Relaxed structures: NbWTi2O8

The amount of F in NbWTi2O8 was varied, by putting it in place of one O atom (site 7 of 8) in cells of 24 and 12 atoms. In each cell the atoms and the lattice relaxed.

F substituting for O (site 7 of 8) in NbWTi2O8 (Pm), 6.25% F, relaxed in PBEsol (VASP):
24
Lattice="-4.7551 2.9056 -0.0479 4.7551 2.9056 0.0479 -0.0952 -2.9056 -9.5358" pbc="T T T"
Ti -0.084 0 -9.366
O -1.06 -1.549 -8.699
O -1.06 1.549 -8.699
O -3.547 0 -8.305
O 1.252 0 -8.084
Nb -2.417 1.306 -7.28
Nb 2.338 1.6 -7.232
O -1.4 2.906 -6.208
O -1.292 0 -6.13
O -3.703 1.431 -5.69
O 1.052 1.475 -5.642
W -0.155 2.906 -4.85
W -0.009 0 -4.702
O 3.775 1.422 -3.662
O -0.981 1.484 -3.71
F 1.395 2.906 -3.356
O 1.414 0 -3.282
Ti -2.393 1.509 -2.268
Ti 2.362 1.397 -2.22
O 3.229 2.906 -1.475
O -1.577 2.906 -1.391
O 0.853 1.528 -1
O 0.853 4.283 -1
Ti 0.013 0 -0.182

F substituting for O (site 7 of 8) in NbWTi2O8 (Pm), 12.5% F, relaxed in PBEsol (VASP):
12
Lattice="0 -2.869 0 -4.8295 0 -0.0786 -0.1579 0 -9.6361" pbc="T T T"
O -1.094 -1.435 -8.772
O -3.591 0 -8.362
Nb -2.53 -1.435 -7.353
O -1.44 0 -6.256
O -3.85 -1.435 -5.824
W -0.178 0 -4.861
O -1.087 -1.435 -3.743
F -3.449 0 -3.408
Ti -2.365 -1.435 -2.266
O -1.549 0 -1.45
O -3.945 -1.435 -1.099
Ti -4.767 0 -0.077
